Relaxed structures: AlP

In AlP, one Al atom in 16 was replaced by Mg or In. All runs used one cell of 32 atoms, in which the atoms and the lattice relaxed.

Mg substituting for Al in AlP (F-43m), 1 in 16, relaxed in PBEsol (Quantum ESPRESSO):
{"group": "I-43m", "cell": {"a": 10.974}, "sites": [["Al", "6b", 0, 0, 0.5], ["Al", "24g", 0.0013, 0.251, 0.749], ["Mg", "2a", 0, 0, 0], ["P", "8c", 0.131, 0.131, 0.869], ["P", "24g", 0.1238, 0.1238, 0.3744]]}
